Relaxed structures: Zn3GaAlS6

In Zn3GaAlS6, every Ga atom was replaced by Sc or In. Each began in the structure of Zn3GaAlS6, and the atoms and the lattice relaxed within its symmetry.

Zn3GaAlS6 (R3m), relaxed in r2SCAN+D3(BJ):
{"group": "R3m", "cell": {"a": 3.692, "c": 53.373}, "sites": [["Al", "3a", 0, 0, 0.9996], ["Ga", "3a", 0, 0, 0.1463], ["S", "3a", 0, 0, 0.0814], ["S", "3a", 0, 0, 0.1897], ["S", "3a", 0, 0, 0.3085], ["S", "3a", 0, 0, 0.6882], ["S", "3a", 0, 0, 0.7972], ["S", "3a", 0, 0, 0.9157], ["Zn", "3a", 0, 0, 0.2664], ["Zn", "3a", 0, 0, 0.7333], ["Zn", "3a", 0, 0, 0.8736]]}

Zn3GaAlS6 (R3m), relaxed in rVV10:
{"group": "R3m", "cell": {"a": 3.755, "c": 54.437}, "sites": [["Al", "3a", 0, 0, 0.9994], ["Ga", "3a", 0, 0, 0.1467], ["S", "3a", 0, 0, 0.081], ["S", "3a", 0, 0, 0.1902], ["S", "3a", 0, 0, 0.3085], ["S", "3a", 0, 0, 0.6877], ["S", "3a", 0, 0, 0.7972], ["S", "3a", 0, 0, 0.916], ["Zn", "3a", 0, 0, 0.2665], ["Zn", "3a", 0, 0, 0.7329], ["Zn", "3a", 0, 0, 0.874]]}

Zn3GaAlS6 (R3m), relaxed in r2SCAN+D3(BJ)-ATM:
{"group": "R3m", "cell": {"a": 3.697, "c": 53.465}, "sites": [["Al", "3a", 0, 0, 0.9996], ["Ga", "3a", 0, 0, 0.1464], ["S", "3a", 0, 0, 0.0813], ["S", "3a", 0, 0, 0.1898], ["S", "3a", 0, 0, 0.3084], ["S", "3a", 0, 0, 0.6881], ["S", "3a", 0, 0, 0.7974], ["S", "3a", 0, 0, 0.9157], ["Zn", "3a", 0, 0, 0.2664], ["Zn", "3a", 0, 0, 0.7333], ["Zn", "3a", 0, 0, 0.8737]]}

Zn3GaAlS6 (R3m), relaxed in HSE06+D3(BJ):
{"group": "R3m", "cell": {"a": 3.678, "c": 52.941}, "sites": [["Al", "3a", 0, 0, 0.0001], ["Ga", "3a", 0, 0, 0.8546], ["S", "3a", 0, 0, 0.0844], ["S", "3a", 0, 0, 0.2033], ["S", "3a", 0, 0, 0.3115], ["S", "3a", 0, 0, 0.6911], ["S", "3a", 0, 0, 0.8109], ["S", "3a", 0, 0, 0.9176], ["Zn", "3a", 0, 0, 0.1268], ["Zn", "3a", 0, 0, 0.2662], ["Zn", "3a", 0, 0, 0.7335]]}

Zn3ScAlS6 (R3m), unstable to distortion according to a learned potential, relaxed in rVV10:
{"group": "R3m", "cell": {"a": 3.859, "c": 53.251}, "sites": [["Al", "3a", 0, 0, 0.0001], ["S", "3a", 0, 0, 0.0821], ["S", "3a", 0, 0, 0.1904], ["S", "3a", 0, 0, 0.3098], ["S", "3a", 0, 0, 0.6889], ["S", "3a", 0, 0, 0.795], ["S", "3a", 0, 0, 0.917], ["Sc", "3a", 0, 0, 0.1426], ["Zn", "3a", 0, 0, 0.2662], ["Zn", "3a", 0, 0, 0.7343], ["Zn", "3a", 0, 0, 0.8735]]}

Zn3ScAlS6 (R3m), unstable to distortion according to a learned potential, relaxed in r2SCAN+D3(BJ)-ATM:
{"group": "R3m", "cell": {"a": 3.801, "c": 52.644}, "sites": [["Al", "3a", 0, 0, 0.0001], ["S", "3a", 0, 0, 0.0817], ["S", "3a", 0, 0, 0.1909], ["S", "3a", 0, 0, 0.3096], ["S", "3a", 0, 0, 0.6889], ["S", "3a", 0, 0, 0.7946], ["S", "3a", 0, 0, 0.9172], ["Sc", "3a", 0, 0, 0.1429], ["Zn", "3a", 0, 0, 0.2663], ["Zn", "3a", 0, 0, 0.7341], ["Zn", "3a", 0, 0, 0.8738]]}

Zn3ScAlS6 (R3m), unstable to distortion according to a learned potential, relaxed in HSE06+D3(BJ):
{"group": "R3m", "cell": {"a": 3.796, "c": 51.817}, "sites": [["Al", "3a", 0, 0, 0.9995], ["S", "3a", 0, 0, 0.083], ["S", "3a", 0, 0, 0.2055], ["S", "3a", 0, 0, 0.3107], ["S", "3a", 0, 0, 0.6898], ["S", "3a", 0, 0, 0.81], ["S", "3a", 0, 0, 0.9169], ["Sc", "3a", 0, 0, 0.8585], ["Zn", "3a", 0, 0, 0.1271], ["Zn", "3a", 0, 0, 0.2651], ["Zn", "3a", 0, 0, 0.7339]]}

Zn3InAlS6 (R3m), relaxed in rVV10:
{"group": "R3m", "cell": {"a": 3.805, "c": 55.423}, "sites": [["Al", "3a", 0, 0, 0.9991], ["In", "3a", 0, 0, 0.1472], ["S", "3a", 0, 0, 0.0784], ["S", "3a", 0, 0, 0.1934], ["S", "3a", 0, 0, 0.3089], ["S", "3a", 0, 0, 0.6868], ["S", "3a", 0, 0, 0.793], ["S", "3a", 0, 0, 0.9179], ["Zn", "3a", 0, 0, 0.2676], ["Zn", "3a", 0, 0, 0.7312], ["Zn", "3a", 0, 0, 0.8766]]}

Zn3InAlS6 (R3m), relaxed in r2SCAN+D3(BJ)-ATM:
{"group": "R3m", "cell": {"a": 3.75, "c": 54.554}, "sites": [["Al", "3a", 0, 0, 0.9992], ["In", "3a", 0, 0, 0.1472], ["S", "3a", 0, 0, 0.0784], ["S", "3a", 0, 0, 0.1933], ["S", "3a", 0, 0, 0.3087], ["S", "3a", 0, 0, 0.6869], ["S", "3a", 0, 0, 0.7934], ["S", "3a", 0, 0, 0.9177], ["Zn", "3a", 0, 0, 0.2675], ["Zn", "3a", 0, 0, 0.7314], ["Zn", "3a", 0, 0, 0.8764]]}

Zn3InAlS6 (R3m), relaxed in HSE06+D3(BJ):
{"group": "R3m", "cell": {"a": 3.728, "c": 54.011}, "sites": [["Al", "3a", 0, 0, 0.0005], ["In", "3a", 0, 0, 0.8536], ["S", "3a", 0, 0, 0.0825], ["S", "3a", 0, 0, 0.2071], ["S", "3a", 0, 0, 0.3127], ["S", "3a", 0, 0, 0.6908], ["S", "3a", 0, 0, 0.8075], ["S", "3a", 0, 0, 0.9206], ["Zn", "3a", 0, 0, 0.1241], ["Zn", "3a", 0, 0, 0.2682], ["Zn", "3a", 0, 0, 0.7324]]}

Zn3InAlS6 (R3m), held on the lattice of Zn3GaAlS6, relaxed in r2SCAN+D3(BJ):
{"group": "R3m", "cell": {"a": 3.692, "c": 53.368}, "sites": [["Al", "3a", 0, 0, 0.0005], ["In", "3a", 0, 0, 0.8534], ["S", "3a", 0, 0, 0.0823], ["S", "3a", 0, 0, 0.2079], ["S", "3a", 0, 0, 0.3123], ["S", "3a", 0, 0, 0.691], ["S", "3a", 0, 0, 0.807], ["S", "3a", 0, 0, 0.9207], ["Zn", "3a", 0, 0, 0.124], ["Zn", "3a", 0, 0, 0.2683], ["Zn", "3a", 0, 0, 0.7327]]}

Zn3InAlS6 (R3m), held on the lattice of Zn3GaAlS6, relaxed in rVV10:
{"group": "R3m", "cell": {"a": 3.754, "c": 54.437}, "sites": [["Al", "3a", 0, 0, 0.9994], ["In", "3a", 0, 0, 0.1467], ["S", "3a", 0, 0, 0.0792], ["S", "3a", 0, 0, 0.1932], ["S", "3a", 0, 0, 0.3091], ["S", "3a", 0, 0, 0.6874], ["S", "3a", 0, 0, 0.7919], ["S", "3a", 0, 0, 0.9179], ["Zn", "3a", 0, 0, 0.2675], ["Zn", "3a", 0, 0, 0.7315], ["Zn", "3a", 0, 0, 0.8762]]}

Zn3InAlS6 (R3m), held on the lattice of Zn3GaAlS6, relaxed in r2SCAN+D3(BJ)-ATM:
{"group": "R3m", "cell": {"a": 3.697, "c": 53.469}, "sites": [["Al", "3a", 0, 0, 0.9995], ["In", "3a", 0, 0, 0.1466], ["S", "3a", 0, 0, 0.0792], ["S", "3a", 0, 0, 0.193], ["S", "3a", 0, 0, 0.309], ["S", "3a", 0, 0, 0.6876], ["S", "3a", 0, 0, 0.7922], ["S", "3a", 0, 0, 0.9177], ["Zn", "3a", 0, 0, 0.2674], ["Zn", "3a", 0, 0, 0.7317], ["Zn", "3a", 0, 0, 0.876]]}

Zn3InAlS6 (R3m), held on the lattice of Zn3GaAlS6, relaxed in HSE06+D3(BJ):
{"group": "R3m", "cell": {"a": 3.678, "c": 52.939}, "sites": [["Al", "3a", 0, 0, 0.0002], ["In", "3a", 0, 0, 0.854], ["S", "3a", 0, 0, 0.0825], ["S", "3a", 0, 0, 0.2081], ["S", "3a", 0, 0, 0.3122], ["S", "3a", 0, 0, 0.6906], ["S", "3a", 0, 0, 0.8076], ["S", "3a", 0, 0, 0.9199], ["Zn", "3a", 0, 0, 0.1244], ["Zn", "3a", 0, 0, 0.2679], ["Zn", "3a", 0, 0, 0.7326]]}
